Relaxed structures: LiAuCuAl

In LiAuCuAl, every Al atom was replaced by Ga, In or Tl. Each began in the structure of LiAuCuAl, and the atoms and the lattice relaxed within its symmetry.

LiAuCuTl (F-43m), held on the lattice of LiAuCuAl, relaxed in PBEsol (VASP):
{"group": "F-43m", "cell": {"a": 6.02}, "sites": [["Au", "4a", 0, 0, 0], ["Cu", "4d", 0.25, 0.25, 0.75], ["Li", "4c", 0.25, 0.25, 0.25], ["Tl", "4b", 0, 0, 0.5]]}
